Relaxed structures: B5P3AsSb

In B5P3AsSb, one P atom in 12 (site 3 of 3) was replaced by Si, S or Ge. All runs used one cell of 40 atoms, in which the atoms and the lattice relaxed.

B5P3AsSb (R3m), relaxed in r2SCAN:
{"group": "R3m", "cell": {"a": 3.349, "c": 41.121}, "sites": [["As", "3a", 0, 0, 0.6462], ["B", "3a", 0, 0, 0.1992], ["B", "3a", 0, 0, 0.4071], ["B", "3a", 0, 0, 0.5955], ["B", "3a", 0, 0, 0.8026], ["B", "3a", 0, 0, 0.9964], ["P", "3a", 0, 0, 0.247], ["P", "3a", 0, 0, 0.4538], ["P", "3a", 0, 0, 0.8504], ["Sb", "3a", 0, 0, 0.0517]]}

B5P3AsSb (R3m), relaxed in PBEsol:
{"group": "R3m", "cell": {"a": 3.335, "c": 40.963}, "sites": [["As", "3a", 0, 0, 0.3539], ["B", "3a", 0, 0, 0.0036], ["B", "3a", 0, 0, 0.1973], ["B", "3a", 0, 0, 0.4046], ["B", "3a", 0, 0, 0.5927], ["B", "3a", 0, 0, 0.8009], ["P", "3a", 0, 0, 0.1495], ["P", "3a", 0, 0, 0.546], ["P", "3a", 0, 0, 0.753], ["Sb", "3a", 0, 0, 0.9484]]}

B5P3AsSb (R3m), relaxed in r2SCAN+D3(BJ)-ATM+SOC:
{"group": "R3m", "cell": {"a": 3.338, "c": 40.994}, "sites": [["As", "3a", 0, 0, 0.3538], ["B", "3a", 0, 0, 0.0036], ["B", "3a", 0, 0, 0.1974], ["B", "3a", 0, 0, 0.4045], ["B", "3a", 0, 0, 0.5929], ["B", "3a", 0, 0, 0.8008], ["P", "3a", 0, 0, 0.1496], ["P", "3a", 0, 0, 0.5462], ["P", "3a", 0, 0, 0.753], ["Sb", "3a", 0, 0, 0.9483]]}

B5P3AsSb (R3m), relaxed in HSE06:
{"group": "R3m", "cell": {"a": 3.338, "c": 40.997}, "sites": [["As", "3a", 0, 0, 0.6463], ["B", "3a", 0, 0, 0.1991], ["B", "3a", 0, 0, 0.407], ["B", "3a", 0, 0, 0.5955], ["B", "3a", 0, 0, 0.8026], ["B", "3a", 0, 0, 0.9965], ["P", "3a", 0, 0, 0.2471], ["P", "3a", 0, 0, 0.4538], ["P", "3a", 0, 0, 0.8504], ["Sb", "3a", 0, 0, 0.0517]]}

Si substituting for P (site 3 of 3) in B5P3AsSb (R3m), 1 in 12, relaxed in r2SCAN:
{"group": "R3m", "cell": {"a": 6.688, "c": 41.331}, "sites": [["As", "3a", 0, 0, 0.6456], ["As", "9b", 0.0024, 0.5012, 0.6456], ["B", "3a", 0, 0, 0.1983], ["B", "3a", 0, 0, 0.4074], ["B", "3a", 0, 0, 0.5951], ["B", "3a", 0, 0, 0.8033], ["B", "3a", 0, 0, 0.997], ["B", "9b", 0.0001, 0.5, 0.1995], ["B", "9b", 0.0003, 0.5002, 0.9958], ["B", "9b", 0.001, 0.5005, 0.4079], ["B", "9b", 0.0041, 0.5021, 0.5954], ["B", "9b", 0.1677, 0.3354, 0.1363], ["P", "3a", 0, 0, 0.4537], ["P", "3a", 0, 0, 0.8509], ["P", "9b", 0.0005, 0.5002, 0.4543], ["P", "9b", 0.0011, 0.5005, 0.8505], ["P", "9b", 0.1683, 0.3367, 0.5807], ["Sb", "3a", 0, 0, 0.0514], ["Sb", "9b", 0.1669, 0.3338, 0.3841], ["Si", "3a", 0, 0, 0.2471]]}

Si substituting for P (site 3 of 3) in B5P3AsSb (R3m), 1 in 12, relaxed in PBEsol:
{"group": "R3m", "cell": {"a": 6.658, "c": 41.18}, "sites": [["As", "3a", 0, 0, 0.6454], ["As", "9b", 0.0025, 0.5013, 0.6455], ["B", "3a", 0, 0, 0.1981], ["B", "3a", 0, 0, 0.4074], ["B", "3a", 0, 0, 0.595], ["B", "3a", 0, 0, 0.8033], ["B", "3a", 0, 0, 0.997], ["B", "9b", 0.0002, 0.5001, 0.1994], ["B", "9b", 0.0003, 0.5001, 0.9958], ["B", "9b", 0.0012, 0.5006, 0.408], ["B", "9b", 0.005, 0.5025, 0.5953], ["B", "9b", 0.1677, 0.3354, 0.1363], ["P", "3a", 0, 0, 0.4539], ["P", "3a", 0, 0, 0.851], ["P", "9b", 0.0005, 0.5003, 0.4545], ["P", "9b", 0.001, 0.5005, 0.8506], ["P", "9b", 0.1683, 0.3366, 0.5807], ["Sb", "3a", 0, 0, 0.0514], ["Sb", "9b", 0.1669, 0.3338, 0.3839], ["Si", "3a", 0, 0, 0.2471]]}

Si substituting for P (site 3 of 3) in B5P3AsSb (R3m), 1 in 12, relaxed in r2SCAN+D3(BJ)-ATM+SOC:
{"group": "R3m", "cell": {"a": 6.667, "c": 41.2}, "sites": [["As", "3a", 0, 0, 0.3544], ["As", "9b", 0.1678, 0.3357, 0.6877], ["B", "3a", 0, 0, 0.003], ["B", "3a", 0, 0, 0.1967], ["B", "3a", 0, 0, 0.4049], ["B", "3a", 0, 0, 0.5926], ["B", "3a", 0, 0, 0.8018], ["B", "9b", 0.002, 0.501, 0.197], ["B", "9b", 0.1667, 0.3334, 0.1339], ["B", "9b", 0.1668, 0.3336, 0.3375], ["B", "9b", 0.1672, 0.3344, 0.9254], ["B", "9b", 0.1688, 0.3376, 0.738], ["P", "3a", 0, 0, 0.1491], ["P", "3a", 0, 0, 0.5462], ["P", "9b", 0.0033, 0.5016, 0.7526], ["P", "9b", 0.1669, 0.3338, 0.879], ["P", "9b", 0.1672, 0.3344, 0.4828], ["Sb", "3a", 0, 0, 0.9486], ["Sb", "9b", 0.0004, 0.5002, 0.9492], ["Si", "3a", 0, 0, 0.7529]]}

Si substituting for P (site 3 of 3) in B5P3AsSb (R3m), 1 in 12, relaxed in HSE06:
{"group": "R3m", "cell": {"a": 6.665, "c": 41.219}, "sites": [["As", "3a", 0, 0, 0.3545], ["As", "9b", 0.1679, 0.3358, 0.6877], ["B", "3a", 0, 0, 0.003], ["B", "3a", 0, 0, 0.1967], ["B", "3a", 0, 0, 0.4049], ["B", "3a", 0, 0, 0.5926], ["B", "3a", 0, 0, 0.8018], ["B", "9b", 0.0021, 0.501, 0.197], ["B", "9b", 0.1667, 0.3335, 0.1339], ["B", "9b", 0.1668, 0.3336, 0.3375], ["B", "9b", 0.1672, 0.3344, 0.9254], ["B", "9b", 0.169, 0.3379, 0.738], ["P", "3a", 0, 0, 0.1491], ["P", "3a", 0, 0, 0.5462], ["P", "9b", 0.0033, 0.5017, 0.7526], ["P", "9b", 0.1669, 0.3338, 0.8789], ["P", "9b", 0.1672, 0.3344, 0.4828], ["Sb", "3a", 0, 0, 0.9486], ["Sb", "9b", 0.0004, 0.5002, 0.9493], ["Si", "3a", 0, 0, 0.7529]]}

S substituting for P (site 3 of 3) in B5P3AsSb (R3m), 1 in 12, relaxed in r2SCAN:
{"group": "R3m", "cell": {"a": 6.713, "c": 40.961}, "sites": [["As", "3a", 0, 0, 0.354], ["As", "9b", 0.1667, 0.3334, 0.6872], ["B", "3a", 0, 0, 0.0038], ["B", "3a", 0, 0, 0.1973], ["B", "3a", 0, 0, 0.4048], ["B", "3a", 0, 0, 0.5927], ["B", "3a", 0, 0, 0.8011], ["B", "9b", 0.0001, 0.5001, 0.0038], ["B", "9b", 0.0004, 0.5002, 0.801], ["B", "9b", 0.1667, 0.3334, 0.9262], ["B", "9b", 0.1673, 0.3345, 0.5305], ["B", "9b", 0.1743, 0.3486, 0.7378], ["P", "3a", 0, 0, 0.1495], ["P", "3a", 0, 0, 0.5458], ["P", "9b", 0.0005, 0.5002, 0.1492], ["P", "9b", 0.1667, 0.3334, 0.8793], ["P", "9b", 0.1669, 0.3338, 0.0866], ["S", "3a", 0, 0, 0.7529], ["Sb", "3a", 0, 0, 0.9482], ["Sb", "9b", 0.1668, 0.3336, 0.2816]]}

S substituting for P (site 3 of 3) in B5P3AsSb (R3m), 1 in 12, relaxed in PBEsol:
{"group": "R3m", "cell": {"a": 6.683, "c": 40.781}, "sites": [["As", "3a", 0, 0, 0.3541], ["As", "9b", 0.0004, 0.5002, 0.354], ["B", "3a", 0, 0, 0.004], ["B", "3a", 0, 0, 0.1973], ["B", "3a", 0, 0, 0.405], ["B", "3a", 0, 0, 0.5925], ["B", "3a", 0, 0, 0.8009], ["B", "9b", 0.0001, 0.5001, 0.0038], ["B", "9b", 0.0001, 0.5001, 0.5928], ["B", "9b", 0.0003, 0.5001, 0.8011], ["B", "9b", 0.1673, 0.3347, 0.5304], ["B", "9b", 0.1727, 0.3453, 0.7381], ["P", "3a", 0, 0, 0.1494], ["P", "3a", 0, 0, 0.5455], ["P", "9b", 0, 0.5, 0.5458], ["P", "9b", 0.0005, 0.5003, 0.1491], ["P", "9b", 0.1672, 0.3344, 0.0867], ["S", "3a", 0, 0, 0.7529], ["Sb", "3a", 0, 0, 0.9484], ["Sb", "9b", 0.1668, 0.3336, 0.2816]]}

S substituting for P (site 3 of 3) in B5P3AsSb (R3m), 1 in 12, relaxed in r2SCAN+D3(BJ)-ATM+SOC:
{"group": "R3m", "cell": {"a": 6.691, "c": 40.832}, "sites": [["As", "3a", 0, 0, 0.646], ["As", "9b", 0.1667, 0.3334, 0.9795], ["B", "3a", 0, 0, 0.1989], ["B", "3a", 0, 0, 0.4073], ["B", "3a", 0, 0, 0.5952], ["B", "3a", 0, 0, 0.8027], ["B", "3a", 0, 0, 0.9962], ["B", "9b", 0, 0.5, 0.4071], ["B", "9b", 0.0012, 0.5006, 0.8028], ["B", "9b", 0.0145, 0.5073, 0.5955], ["B", "9b", 0.1667, 0.3335, 0.3295], ["B", "9b", 0.1669, 0.3337, 0.5323], ["P", "3a", 0, 0, 0.4543], ["P", "3a", 0, 0, 0.8505], ["P", "9b", 0.0001, 0.5, 0.454], ["P", "9b", 0.0006, 0.5003, 0.2467], ["P", "9b", 0.1669, 0.3338, 0.1842], ["S", "3a", 0, 0, 0.2471], ["Sb", "3a", 0, 0, 0.0518], ["Sb", "9b", 0.0002, 0.5001, 0.0517]]}

Ge substituting for P (site 3 of 3) in B5P3AsSb (R3m), 1 in 12, relaxed in r2SCAN:
{"group": "R3m", "cell": {"a": 6.697, "c": 41.37}, "sites": [["As", "3a", 0, 0, 0.3544], ["As", "9b", 0.1684, 0.3367, 0.6875], ["B", "3a", 0, 0, 0.0025], ["B", "3a", 0, 0, 0.1967], ["B", "3a", 0, 0, 0.4048], ["B", "3a", 0, 0, 0.5928], ["B", "3a", 0, 0, 0.8026], ["B", "9b", 0.0002, 0.5001, 0.8006], ["B", "9b", 0.0026, 0.5013, 0.1972], ["B", "9b", 0.1667, 0.3335, 0.3375], ["B", "9b", 0.1674, 0.3347, 0.9255], ["B", "9b", 0.1714, 0.3429, 0.7376], ["Ge", "3a", 0, 0, 0.7528], ["P", "3a", 0, 0, 0.1492], ["P", "3a", 0, 0, 0.5465], ["P", "9b", 0.0037, 0.5018, 0.7526], ["P", "9b", 0.167, 0.334, 0.4831], ["P", "9b", 0.167, 0.3341, 0.8791], ["Sb", "3a", 0, 0, 0.9482], ["Sb", "9b", 0.0005, 0.5003, 0.9492]]}

Ge substituting for P (site 3 of 3) in B5P3AsSb (R3m), 1 in 12, relaxed in PBEsol:
{"group": "R3m", "cell": {"a": 6.668, "c": 41.219}, "sites": [["As", "3a", 0, 0, 0.6455], ["As", "9b", 0.0036, 0.5018, 0.6458], ["B", "3a", 0, 0, 0.1972], ["B", "3a", 0, 0, 0.4072], ["B", "3a", 0, 0, 0.5951], ["B", "3a", 0, 0, 0.8033], ["B", "3a", 0, 0, 0.9975], ["B", "9b", 0.0001, 0.5001, 0.9958], ["B", "9b", 0.0017, 0.5008, 0.408], ["B", "9b", 0.0103, 0.5052, 0.5957], ["B", "9b", 0.1667, 0.3335, 0.5327], ["B", "9b", 0.168, 0.336, 0.1361], ["Ge", "3a", 0, 0, 0.2472], ["P", "3a", 0, 0, 0.4536], ["P", "3a", 0, 0, 0.8509], ["P", "9b", 0.0005, 0.5003, 0.8503], ["P", "9b", 0.0008, 0.5004, 0.4544], ["P", "9b", 0.1684, 0.3369, 0.5807], ["Sb", "3a", 0, 0, 0.0517], ["Sb", "9b", 0.167, 0.3339, 0.384]]}

Ge substituting for P (site 3 of 3) in B5P3AsSb (R3m), 1 in 12, relaxed in r2SCAN+D3(BJ)-ATM+SOC:
{"group": "R3m", "cell": {"a": 6.676, "c": 41.241}, "sites": [["As", "3a", 0, 0, 0.6456], ["As", "9b", 0.0034, 0.5017, 0.6459], ["B", "3a", 0, 0, 0.1974], ["B", "3a", 0, 0, 0.4072], ["B", "3a", 0, 0, 0.5952], ["B", "3a", 0, 0, 0.8032], ["B", "3a", 0, 0, 0.9975], ["B", "9b", 0.0001, 0.5001, 0.9958], ["B", "9b", 0.0015, 0.5007, 0.4078], ["B", "9b", 0.0096, 0.5048, 0.5958], ["B", "9b", 0.1668, 0.3335, 0.5327], ["B", "9b", 0.168, 0.3359, 0.1361], ["Ge", "3a", 0, 0, 0.2472], ["P", "3a", 0, 0, 0.4535], ["P", "3a", 0, 0, 0.8508], ["P", "9b", 0.0007, 0.5003, 0.8503], ["P", "9b", 0.0008, 0.5004, 0.4543], ["P", "9b", 0.1685, 0.337, 0.5807], ["Sb", "3a", 0, 0, 0.0517], ["Sb", "9b", 0.1669, 0.3339, 0.3841]]}

Ge substituting for P (site 3 of 3) in B5P3AsSb (R3m), 1 in 12, relaxed in HSE06:
{"group": "R3m", "cell": {"a": 6.675, "c": 41.261}, "sites": [["As", "3a", 0, 0, 0.6456], ["As", "9b", 0.0035, 0.5018, 0.6458], ["B", "3a", 0, 0, 0.1973], ["B", "3a", 0, 0, 0.4071], ["B", "3a", 0, 0, 0.5952], ["B", "3a", 0, 0, 0.8033], ["B", "3a", 0, 0, 0.9975], ["B", "9b", 0.0002, 0.5001, 0.9959], ["B", "9b", 0.0015, 0.5008, 0.4079], ["B", "9b", 0.0101, 0.505, 0.5958], ["B", "9b", 0.1667, 0.3335, 0.5327], ["B", "9b", 0.168, 0.336, 0.1361], ["Ge", "3a", 0, 0, 0.2472], ["P", "3a", 0, 0, 0.4535], ["P", "3a", 0, 0, 0.8509], ["P", "9b", 0.0006, 0.5003, 0.8503], ["P", "9b", 0.0008, 0.5004, 0.4543], ["P", "9b", 0.1685, 0.337, 0.5807], ["Sb", "3a", 0, 0, 0.0517], ["Sb", "9b", 0.1669, 0.3339, 0.384]]}
